Relaxed structures: Ba2TiSnO6

Biaxial strain was applied to Ba2TiSnO6 in the (100) plane. Positive strain is tensile. Indices refer to the conventional cell of the ordered crystal (P4/mmm). On the cubic axes of the simpler crystal in which Ti and Sn aren't told apart, (100) is of the type {110}. The atoms and the rest of the lattice relaxed, so that the only stress is the imposed one.

Ba2TiSnO6 (P4/mmm), -1% biaxial strain in the (100) plane, relaxed in PBEsol (ABINIT):
{"group": "Pmmm", "cell": {"a": 4.027, "b": 5.663, "c": 5.756}, "sites": [["Ba", "1d", 0.5, 0, 0.5], ["Ba", "1f", 0.5, 0.5, 0], ["O", "1b", 0.5, 0, 0], ["O", "1h", 0.5, 0.5, 0.5], ["O", "4u", 0, 0.243, 0.2426], ["Sn", "1g", 0, 0.5, 0.5], ["Ti", "1a", 0, 0, 0]]}

Ba2TiSnO6 (P4/mmm), +1% biaxial strain in the (100) plane, relaxed in PBEsol (ABINIT):
{"group": "Pmmm", "cell": {"a": 4.108, "b": 5.686, "c": 5.778}, "sites": [["Ba", "1d", 0.5, 0, 0.5], ["Ba", "1f", 0.5, 0.5, 0], ["O", "1b", 0.5, 0, 0], ["O", "1h", 0.5, 0.5, 0.5], ["O", "4u", 0, 0.2429, 0.2424], ["Sn", "1g", 0, 0.5, 0.5], ["Ti", "1a", 0, 0, 0]]}

Ba2TiSnO6 (P4/mmm), +2% biaxial strain in the (100) plane, relaxed in PBEsol (ABINIT):
{"group": "Pmmm", "cell": {"a": 4.149, "b": 5.654, "c": 5.835}, "sites": [["Ba", "1d", 0.5, 0, 0.5], ["Ba", "1f", 0.5, 0.5, 0], ["O", "1b", 0.5, 0, 0], ["O", "1h", 0.5, 0.5, 0.5], ["O", "4u", 0, 0.2431, 0.2421], ["Sn", "1g", 0, 0.5, 0.5], ["Ti", "1a", 0, 0, 0]]}

Ba2TiSnO6 (P4/mmm), +2% biaxial strain in the (100) plane, other dimensions held, relaxed in PBEsol (ABINIT):
{"group": "Pmmm", "cell": {"a": 4.149, "b": 5.72, "c": 5.835}, "sites": [["Ba", "1d", 0.5, 0, 0.5], ["Ba", "1f", 0.5, 0.5, 0], ["O", "1b", 0.5, 0, 0], ["O", "1h", 0.5, 0.5, 0.5], ["O", "4u", 0, 0.2429, 0.2423], ["Sn", "1g", 0, 0.5, 0.5], ["Ti", "1a", 0, 0, 0]]}
